Relaxed structures: Mg3AgCu2

Films of Mg3AgCu2 with (110) faces were cut to different thicknesses. Each has the bulk's composition, and bare surfaces. Indices refer to the conventional cell of the ordered crystal (P4/mmm). The in-plane lattice was held at the bulk's, and all atoms relaxed.

The (110) surface of Mg3AgCu2 (P4/mmm), 4.4 Å film, relaxed in r2SCAN:
12
Lattice="9.8317 0 0 0 4.4389 0 0 0 15.2104" pbc="T T F"
Mg 0 2.219 5.997
Mg 3.09 2.219 6.386
Mg 6.742 2.219 6.386
Ag 4.916 0 6.665
Cu 1.295 0 6.886
Cu 8.537 0 6.886
Cu 1.295 2.219 8.325
Cu 8.537 2.219 8.325
Ag 4.916 2.219 8.545
Mg 3.09 0 8.825
Mg 6.742 0 8.825
Mg 0 0 9.213

The (110) surface of Mg3AgCu2 (P4/mmm), 4.4 Å film, relaxed in PBEsol:
12
Lattice="9.7875 0 0 0 4.4203 0 0 0 15.2104" pbc="T T F"
Mg 0 2.21 5.989
Mg 3.08 2.21 6.378
Mg 6.707 2.21 6.378
Ag 4.894 0 6.683
Cu 1.289 0 6.895
Cu 8.499 0 6.895
Cu 1.289 2.21 8.315
Cu 8.499 2.21 8.315
Ag 4.894 2.21 8.528
Mg 3.08 0 8.832
Mg 6.707 0 8.832
Mg 0 0 9.221

The (110) surface of Mg3AgCu2 (P4/mmm), 6.6 Å film, relaxed in r2SCAN:
18
Lattice="9.8317 0 0 0 4.4389 0 0 0 17.4208" pbc="T T F"
Mg 3.143 2.219 6.433
Mg 6.688 2.219 6.433
Mg 0 2.219 6.464
Ag 4.916 0 6.581
Cu 1.543 0 6.688
Cu 8.289 0 6.688
Mg 0 0 8.71
Mg 3.158 0 8.71
Mg 6.674 0 8.71
Cu 1.577 2.219 8.71
Ag 4.916 2.219 8.71
Cu 8.254 2.219 8.71
Cu 1.543 0 10.733
Cu 8.289 0 10.733
Ag 4.916 0 10.84
Mg 0 2.219 10.957
Mg 3.143 2.219 10.988
Mg 6.688 2.219 10.988

The (110) surface of Mg3AgCu2 (P4/mmm), 6.6 Å film, relaxed in PBEsol:
18
Lattice="9.7875 0 0 0 4.4203 0 0 0 17.4208" pbc="T T F"
Mg 3.137 2.21 6.424
Mg 6.651 2.21 6.424
Mg 0 2.21 6.451
Ag 4.894 0 6.595
Cu 1.538 0 6.681
Cu 8.25 0 6.681
Mg 0 0 8.71
Mg 3.144 0 8.71
Mg 6.643 0 8.71
Cu 1.567 2.21 8.71
Ag 4.894 2.21 8.71
Cu 8.22 2.21 8.71
Cu 1.538 0 10.74
Cu 8.25 0 10.74
Ag 4.894 0 10.825
Mg 0 2.21 10.97
Mg 3.137 2.21 10.996
Mg 6.651 2.21 10.996

The (110) surface of Mg3AgCu2 (P4/mmm), 8.8 Å film, relaxed in r2SCAN:
24
Lattice="9.8317 0 0 0 4.4389 0 0 0 19.6312" pbc="T T F"
Mg 0 2.219 6.041
Mg 3.161 2.219 6.402
Mg 6.671 2.219 6.402
Cu 1.375 0 6.716
Ag 4.916 0 6.715
Cu 8.456 0 6.716
Cu 1.38 2.219 8.316
Cu 8.452 2.219 8.316
Mg 3.002 0 8.778
Mg 6.83 0 8.778
Ag 4.916 2.219 8.751
Mg 0 0 8.907
Mg 0 2.219 10.724
Ag 4.916 0 10.88
Mg 3.002 2.219 10.853
Mg 6.83 2.219 10.853
Cu 1.38 0 11.315
Cu 8.452 0 11.315
Cu 1.375 2.219 12.915
Ag 4.916 2.219 12.916
Cu 8.456 2.219 12.915
Mg 3.161 0 13.229
Mg 6.671 0 13.229
Mg 0 0 13.59

The (110) surface of Mg3AgCu2 (P4/mmm), 8.8 Å film, relaxed in PBEsol:
24
Lattice="9.7875 0 0 0 4.4203 0 0 0 19.6312" pbc="T T F"
Mg 0 2.21 5.997
Mg 3.157 2.21 6.396
Mg 6.631 2.21 6.396
Cu 1.359 0 6.728
Ag 4.894 0 6.744
Cu 8.428 0 6.728
Cu 1.357 2.21 8.283
Cu 8.43 2.21 8.283
Mg 2.988 0 8.783
Mg 6.799 0 8.783
Ag 4.894 2.21 8.752
Mg 0 0 8.924
Mg 0 2.21 10.707
Mg 2.988 2.21 10.848
Mg 6.799 2.21 10.848
Ag 4.894 0 10.879
Cu 1.357 0 11.348
Cu 8.43 0 11.348
Cu 1.359 2.21 12.903
Ag 4.894 2.21 12.887
Cu 8.428 2.21 12.903
Mg 3.157 0 13.235
Mg 6.631 0 13.235
Mg 0 0 13.634
